Crystal record: Al8As5Sb3 (Cm)

This crystal was derived from Ga8As5Sb3 (Cm; itself made from GaAs by substitution) by replacing Ga by Al.

How was it computed?
The geometry is from PBE (GPAW, 550 eV cutoff) under symmetry constraints. Single-point runs followed with the hybrid HSEsol (VASP) and PBE+SOC (VASP).

Computing times, on virtual CPUs of a shared server
Method | k-points | One run
PBE (GPAW) | 6×6×2 | 3.8 min on 6 CPUs
PBE+SOC (VASP) | 6×6×2 | not given
r2SCAN (GPAW) | 6×6×2 | 18 min on 8 CPUs
HSEsol (VASP) | 4×4×1 | not given
One run is the wall time to compute the 16-atom cell from scratch, at fixed geometry with those k-points, plus any analysis of its bands, orbitals and charges, which differs between methods.

Where are the atoms?
The crystal is monoclinic (Cm). Its primitive cell in extended XYZ format, in Å:
16
Lattice="1.2148 -2.0936 6.835 1.2148 2.0936 6.835 -14.4873 0 0.0019" pbc="T T T"
Al -14.345 0 0.027
Al -2.366 0 6.911
Al -7.283 0 0.114
Al -7.265 0 10.164
Al -9.805 0 6.95
Al -12.064 0 3.47
Al 0.045 0 10.097
Al -4.822 0 3.298
As -2.388 0 9.386
As -7.256 0 2.587
As -9.698 0 9.454
As -12.076 0 5.99
As 0.061 0 2.526
Sb 0.1 0 12.768
Sb -4.823 0 5.964
Sb -7.313 0 12.837

What is known of its stability?
At 0 K, the machine-learned potential PET-OMat-S finds no imaginary vibration in a supercell of 64 atoms.

What does the calculation predict?
Property | Method and value
Band gap (eV) | PBE gives 0.67, HSEsol gives 1.34, PBE+SOC gives 0.53
Formation energy (eV/atom) | PBE gives −0.338
Volume per atom (Å³) | PBE gives 25.91
Harmonic-mean electron mass (m_e) | PBE gives 0.100
Harmonic-mean hole mass (m_e) | PBE gives 0.21

In PBE the gap is direct; the valence edge is mainly Sb p; the conduction edge is mainly Al s and As s.